Relaxed structures: ScCu2InO4

A uniaxial stress strained ScCu2InO4 along [1-100]. Positive strain is tensile. The atoms and the rest of the lattice relaxed, so that the only stress is the imposed one.

ScCu2InO4 (P-3m1), -2% uniaxial strain along [1-100], relaxed in PBE (VASP):
{"group": "C2/m", "cell": {"a": 5.605, "b": 3.32, "c": 11.634, "beta": 90.03}, "sites": [["Cu", "4i", 0.166, 0.5, 0.2449], ["In", "2c", 0, 0, 0.5], ["O", "4i", 0.1647, 0.5, 0.4046], ["O", "4i", 0.1656, 0.5, 0.0867], ["Sc", "2a", 0, 0, 0]]}

ScCu2InO4 (P-3m1), -1% uniaxial strain along [1-100], relaxed in PBE (VASP):
{"group": "C2/m", "cell": {"a": 5.662, "b": 3.311, "c": 11.609, "beta": 90.01}, "sites": [["Cu", "4i", 0.1664, 0.5, 0.2449], ["In", "2c", 0, 0, 0.5], ["O", "4i", 0.1658, 0.5, 0.4049], ["O", "4i", 0.1662, 0.5, 0.0865], ["Sc", "2a", 0, 0, 0]]}

ScCu2InO4 (P-3m1), +1% uniaxial strain along [1-100], relaxed in PBE (VASP):
{"group": "C2/m", "cell": {"a": 5.776, "b": 3.293, "c": 11.56, "beta": 90.0}, "sites": [["Cu", "4i", 0.1669, 0.5, 0.755], ["In", "2c", 0, 0, 0.5], ["O", "4i", 0.1671, 0.5, 0.914], ["O", "4i", 0.1674, 0.5, 0.5944], ["Sc", "2a", 0, 0, 0]]}

ScCu2InO4 (P-3m1), +2% uniaxial strain along [1-100], relaxed in PBE (VASP):
{"group": "C2/m", "cell": {"a": 5.833, "b": 3.286, "c": 11.536, "beta": 90.0}, "sites": [["Cu", "4i", 0.167, 0.5, 0.755], ["In", "2c", 0, 0, 0.5], ["O", "4i", 0.1673, 0.5, 0.9143], ["O", "4i", 0.168, 0.5, 0.5941], ["Sc", "2a", 0, 0, 0]]}

ScCu2InO4 (P-3m1), +2% uniaxial strain along [1-100], other dimensions held, relaxed in PBE (VASP):
{"group": "C2/m", "cell": {"a": 5.833, "b": 3.302, "c": 11.585, "beta": 90.0}, "sites": [["Cu", "4i", 0.1668, 0.5, 0.755], ["In", "2c", 0, 0, 0.5], ["O", "4i", 0.1671, 0.5, 0.9142], ["O", "4i", 0.1676, 0.5, 0.5942], ["Sc", "2a", 0, 0, 0]]}
